Relaxed structures: HfSn2SiO8

In HfSn2SiO8, one Si atom in 4 was replaced by Al, Ga or Ge. All runs used one cell of 48 atoms, in which the atoms and the lattice relaxed.

HfSn2SiO8 (I-4m2), relaxed in r2SCAN+D3(BJ)-ATM:
{"group": "I-4m2", "cell": {"a": 6.692, "c": 6.354}, "sites": [["Hf", "2d", 0, 0.5, 0.75], ["O", "8i", 0, 0.1943, 0.7193], ["O", "8i", 0, 0.3203, 0.0736], ["Si", "2c", 0, 0.5, 0.25], ["Sn", "2a", 0, 0, 0], ["Sn", "2b", 0, 0, 0.5]]}

Al substituting for Si in HfSn2SiO8 (I-4m2), 1 in 4, spin-polarized, relaxed in r2SCAN:
{"group": "I-42m", "cell": {"a": 9.474, "c": 12.835}, "sites": [["Al", "2a", 0, 0, 0], ["Hf", "4c", 0, 0.5, 0], ["Hf", "4e", 0, 0, 0.2542], ["O", "8i", 0.0902, 0.0902, 0.4128], ["O", "8i", 0.093, 0.093, 0.9032], ["O", "8i", 0.1526, 0.1526, 0.7275], ["O", "8i", 0.1532, 0.1532, 0.2354], ["O", "16j", 0.0893, 0.4097, 0.8374], ["O", "16j", 0.151, 0.3458, 0.0142], ["Si", "2b", 0, 0, 0.5], ["Si", "4d", 0, 0.5, 0.25], ["Sn", "8i", 0.2472, 0.2472, 0.1228], ["Sn", "8i", 0.2489, 0.2489, 0.8724]]}

Al substituting for Si in HfSn2SiO8 (I-4m2), 1 in 4, spin-polarized, relaxed in PBEsol:
{"group": "I-42m", "cell": {"a": 9.495, "c": 12.825}, "sites": [["Al", "2a", 0, 0, 0], ["Hf", "4c", 0, 0.5, 0], ["Hf", "4e", 0, 0, 0.2517], ["O", "8i", 0.0901, 0.0901, 0.4121], ["O", "8i", 0.0917, 0.0917, 0.901], ["O", "8i", 0.152, 0.152, 0.727], ["O", "8i", 0.1537, 0.1537, 0.2367], ["O", "16j", 0.088, 0.4097, 0.8389], ["O", "16j", 0.1506, 0.3456, 0.0137], ["Si", "2b", 0, 0, 0.5], ["Si", "4d", 0, 0.5, 0.25], ["Sn", "8i", 0.2467, 0.2467, 0.1227], ["Sn", "8i", 0.2469, 0.2469, 0.8723]]}

Al substituting for Si in HfSn2SiO8 (I-4m2), 1 in 4, spin-polarized, relaxed in r2SCAN+D3(BJ)-ATM:
{"group": "I-42m", "cell": {"a": 9.455, "c": 12.822}, "sites": [["Al", "2a", 0, 0, 0], ["Hf", "4c", 0, 0.5, 0], ["Hf", "4e", 0, 0, 0.2541], ["O", "8i", 0.0904, 0.0904, 0.4128], ["O", "8i", 0.0931, 0.0931, 0.9032], ["O", "8i", 0.1526, 0.1526, 0.7276], ["O", "8i", 0.1532, 0.1532, 0.2354], ["O", "16j", 0.0894, 0.4097, 0.8375], ["O", "16j", 0.1511, 0.3458, 0.0141], ["Si", "2b", 0, 0, 0.5], ["Si", "4d", 0, 0.5, 0.25], ["Sn", "8i", 0.2472, 0.2472, 0.1228], ["Sn", "8i", 0.249, 0.249, 0.8724]]}

Ga substituting for Si in HfSn2SiO8 (I-4m2), 1 in 4, spin-polarized, relaxed in r2SCAN:
{"group": "I-42m", "cell": {"a": 9.468, "c": 12.903}, "sites": [["Ga", "2a", 0, 0, 0], ["Hf", "4c", 0, 0.5, 0], ["Hf", "4e", 0, 0, 0.2552], ["O", "8i", 0.0909, 0.0909, 0.4141], ["O", "8i", 0.0937, 0.0937, 0.896], ["O", "8i", 0.1519, 0.1519, 0.723], ["O", "8i", 0.1539, 0.1539, 0.2371], ["O", "16j", 0.0891, 0.4096, 0.8372], ["O", "16j", 0.1496, 0.3443, 0.0137], ["Si", "2b", 0, 0, 0.5], ["Si", "4d", 0, 0.5, 0.25], ["Sn", "8i", 0.2448, 0.2448, 0.1221], ["Sn", "8i", 0.2482, 0.2482, 0.8714]]}

Ga substituting for Si in HfSn2SiO8 (I-4m2), 1 in 4, spin-polarized, relaxed in PBEsol:
{"group": "I-42m", "cell": {"a": 9.49, "c": 12.886}, "sites": [["Ga", "2a", 0, 0, 0], ["Hf", "4c", 0, 0.5, 0], ["Hf", "4e", 0, 0, 0.256], ["O", "8i", 0.0903, 0.0903, 0.4128], ["O", "8i", 0.0925, 0.0925, 0.8944], ["O", "8i", 0.1522, 0.1522, 0.7234], ["O", "8i", 0.1537, 0.1537, 0.2378], ["O", "16j", 0.0883, 0.4101, 0.8387], ["O", "16j", 0.1495, 0.3441, 0.0131], ["Si", "2b", 0, 0, 0.5], ["Si", "4d", 0, 0.5, 0.25], ["Sn", "8i", 0.2444, 0.2444, 0.1221], ["Sn", "8i", 0.2475, 0.2475, 0.8713]]}

Ga substituting for Si in HfSn2SiO8 (I-4m2), 1 in 4, spin-polarized, relaxed in r2SCAN+D3(BJ)-ATM:
{"group": "I-42m", "cell": {"a": 9.449, "c": 12.89}, "sites": [["Ga", "2a", 0, 0, 0], ["Hf", "4c", 0, 0.5, 0], ["Hf", "4e", 0, 0, 0.2553], ["O", "8i", 0.091, 0.091, 0.4141], ["O", "8i", 0.0938, 0.0938, 0.896], ["O", "8i", 0.152, 0.152, 0.723], ["O", "8i", 0.1539, 0.1539, 0.2372], ["O", "16j", 0.0892, 0.4096, 0.8372], ["O", "16j", 0.1496, 0.3442, 0.0137], ["Si", "2b", 0, 0, 0.5], ["Si", "4d", 0, 0.5, 0.25], ["Sn", "8i", 0.2447, 0.2447, 0.1222], ["Sn", "8i", 0.2484, 0.2484, 0.8714]]}

Ge substituting for Si in HfSn2SiO8 (I-4m2), 1 in 4, relaxed in r2SCAN:
{"group": "I-42m", "cell": {"a": 9.481, "c": 12.817}, "sites": [["Ge", "2a", 0, 0, 0], ["Hf", "4c", 0, 0.5, 0], ["Hf", "4e", 0, 0, 0.2565], ["O", "8i", 0.0898, 0.0898, 0.4127], ["O", "8i", 0.0924, 0.0924, 0.9025], ["O", "8i", 0.1527, 0.1527, 0.2358], ["O", "8i", 0.153, 0.153, 0.7293], ["O", "16j", 0.0895, 0.4101, 0.3378], ["O", "16j", 0.1513, 0.3454, 0.0145], ["Si", "2b", 0, 0, 0.5], ["Si", "4d", 0, 0.5, 0.25], ["Sn", "8i", 0.2472, 0.2472, 0.1237], ["Sn", "8i", 0.2496, 0.2496, 0.373]]}

Ge substituting for Si in HfSn2SiO8 (I-4m2), 1 in 4, relaxed in PBEsol:
{"group": "I-42m", "cell": {"a": 9.502, "c": 12.807}, "sites": [["Ge", "2a", 0, 0, 0], ["Hf", "4c", 0, 0.5, 0], ["Hf", "4e", 0, 0, 0.2564], ["O", "8i", 0.0893, 0.0893, 0.4114], ["O", "8i", 0.0917, 0.0917, 0.9008], ["O", "8i", 0.1526, 0.1526, 0.2362], ["O", "8i", 0.153, 0.153, 0.7298], ["O", "16j", 0.0888, 0.4106, 0.3393], ["O", "16j", 0.1511, 0.3453, 0.0141], ["Si", "2b", 0, 0, 0.5], ["Si", "4d", 0, 0.5, 0.25], ["Sn", "8i", 0.2472, 0.2472, 0.1237], ["Sn", "8i", 0.2497, 0.2497, 0.3731]]}

Ge substituting for Si in HfSn2SiO8 (I-4m2), 1 in 4, relaxed in r2SCAN+D3(BJ)-ATM:
{"group": "I-42m", "cell": {"a": 9.462, "c": 12.805}, "sites": [["Ge", "2a", 0, 0, 0], ["Hf", "4c", 0, 0.5, 0], ["Hf", "4e", 0, 0, 0.2564], ["O", "8i", 0.0899, 0.0899, 0.4127], ["O", "8i", 0.0925, 0.0925, 0.9025], ["O", "8i", 0.1527, 0.1527, 0.2358], ["O", "8i", 0.153, 0.153, 0.7294], ["O", "16j", 0.0896, 0.41, 0.3378], ["O", "16j", 0.1513, 0.3454, 0.0145], ["Si", "2b", 0, 0, 0.5], ["Si", "4d", 0, 0.5, 0.25], ["Sn", "8i", 0.2472, 0.2472, 0.1237], ["Sn", "8i", 0.2496, 0.2496, 0.373]]}
